Relaxed structures: LuVCd

In LuVCd, every Cd atom was replaced by Ag or In. Each began in the structure of LuVCd, and the atoms and the lattice relaxed within its symmetry.

LuVAg (Fmm2), held on the lattice of LuVCd, spin-polarized, relaxed in PBEsol:
{"group": "Fmm2", "cell": {"a": 4.86, "b": 4.875, "c": 10.307}, "sites": [["Ag", "4a", 0, 0, 0.9858], ["Lu", "4a", 0, 0, 0.6701], ["V", "4a", 0, 0, 0.344]]}
